Crystal record: Nb6Ru7 (R-3m)

The starting structure is that of Mo6Co7 (R-3m), with Mo replaced by Nb and Co replaced by Ru.

How was it computed?
The geometry is from r2SCAN (our DFT code, 500 eV cutoff) under symmetry constraints. Single-point runs followed with the hybrid HSE06 (our DFT code). Values from PBEsol (our DFT code) and the machine-learned potential SevenNet-l3i5 follow a separate relaxation.

Computing times, on virtual CPUs of a shared AMD EPYC server
Method | k-points | One run
r2SCAN (our DFT code) | 7×7×7 | 99 s on 1 CPU
r2SCAN (VASP) | 7×7×7 | not given
PBEsol (our DFT code) | 7×7×7 | 50 s on 1 CPU
r2SCAN+SOC (our DFT code) | 7×7×7 | 64 s on 4 CPUs
HSE06 (our DFT code) | 7×7×7 | 58 s on 16 CPUs
HISS (our DFT code) | 7×7×7 | 54 s on 16 CPUs
SevenNet-l3i5 | n/a | under 1 s on 1 CPU
One run is the wall time to compute the 13-atom cell from scratch, at fixed geometry with those k-points, plus any analysis of its bands, orbitals and charges, which differs between methods.

HSE06 tends to make a metal's bands too wide and its moments too large, so a GGA is often nearer to measurement. The density of states is a broadened average over interpolated bands, and can be 20% or more from the value at the Fermi level itself.

Where are the atoms?
{"space_group": "R-3m (No. 166, hexagonal axes)", "abc_angstrom": [5.145, 5.145, 26.952], "angles": [90, 90, 120], "sites": [["Nb", "6c", 0, 0, 0.166], ["Nb", "6c", 0, 0, 0.3486], ["Nb", "6c", 0, 0, 0.4516], ["Ru", "18h", 0.3372, 0.1686, 0.0765], ["Ru", "3a", 0, 0, 0]]}

What does the calculation predict?
Formation energy (eV/atom): r2SCAN gives −0.157, PBEsol gives −0.125, SevenNet-l3i5 gives −0.148
Volume per atom (Å³): r2SCAN gives 15.84, PBEsol gives 15.56, SevenNet-l3i5 gives 15.98
Bulk modulus (GPa): PBEsol gives 261
Density of states within 0.4 eV of E_F (states/eV per atom): r2SCAN gives 1.12, HSE06 gives 0.93, PBEsol gives 1.15
Shear modulus (GPa): PBEsol gives 90
Debye temperature from elasticity (K): PBEsol gives 394

It has no band gap in r2SCAN, and the states at the Fermi level are mainly Ru d and Nb d. It has none in HSE06 or HISS either.

What is known of its stability?
At 0 K, PBEsol finds it unstable, with imaginary vibration at the zone centre (down to 48i cm⁻¹).